MgLuCu (Cmcm)

This crystal was modelled from MgYCu (Cmcm) by replacing Y by Lu.

The DFT code relaxed the cell in r2SCAN, with the DFT code's soft PAW datasets, plane waves to 500 eV, Gaussian smearing of 0.1 eV. A copy was also relaxed with the hybrid HSE06.

Computing times, on virtual CPUs of a shared Intel Xeon server
Method | k-points | One run
r2SCAN | 9×9×6 | 2 min on 1 CPU
r2SCAN+SOC | 9×9×6 | 3 min on 2 CPUs
HSE06 | 7×7×5 | 1.7 min on 4 CPUs
HISS+SOC | 7×7×5 | 5 min on 16 CPUs
One run is the wall time to compute the 6-atom cell from scratch, at fixed geometry with those k-points, plus any analysis of its bands, orbitals and charges, which differs between methods.

The plasma energy is the unscreened one, from the bands' slopes on the Fermi surface, which was sampled on a fine grid of its own, and not on the k-mesh. It is not the plasmon's energy, which is shifted by transitions between bands. Among metals that have been measured, Drude fits to optical data mostly come within 10% of such values for simple and noble metals. They are up to about 40% lower for transition metals and their compounds, and lower still for strongly correlated ones. The mean over directions is a root mean square. The resistivity is only the part that phonons cause in a perfect, ordered crystal, by the Boltzmann equation with harmonic phonons and no thermal expansion. In tests, half of 74 compounds measured 1.1 to 2 times r2SCAN's value, or 1.2 to 2.1 times PBEsol's, in part from their defects. A quarter measured more, carbides often several times as much, and a few about a third less than was computed. The mean over directions is the inverse of the mean conductivity, and is near a polycrystal's value. HSE06 tends to make a metal's bands too wide and its moments too large, so a GGA is often nearer to measurement.

The crystal is orthorhombic (Cmcm). Its primitive cell in extended XYZ format, in Å:
6
Lattice="2.2271 -4.7344 0 2.2271 4.7344 0 0 0 5.6622" pbc="T T T"
Mg 0 0 0
Mg 0 0 2.831
Cu 2.227 1.038 1.416
Cu 2.227 -1.038 4.247
Lu 2.227 -1.851 1.416
Lu 2.227 1.851 4.247

Property | Method and value
Formation energy (eV/atom) | r2SCAN gives −0.175, HSE06 gives −0.176
Volume per atom (Å³) | r2SCAN gives 19.90, HSE06 gives 20.65
Resistivity from phonons at 300 K (mean over directions), in μΩ cm | r2SCAN gives 17.4
Drude plasma energy (mean over directions), in eV | r2SCAN gives 4.91

It has no band gap in r2SCAN. It has none in HSE06 or HISS+SOC either.

At 0 K, r2SCAN finds no imaginary vibration in a supercell of 108 atoms, though the machine-learned potential PET-MAD-S 1.6 finds a vibration that is very soft or unstable.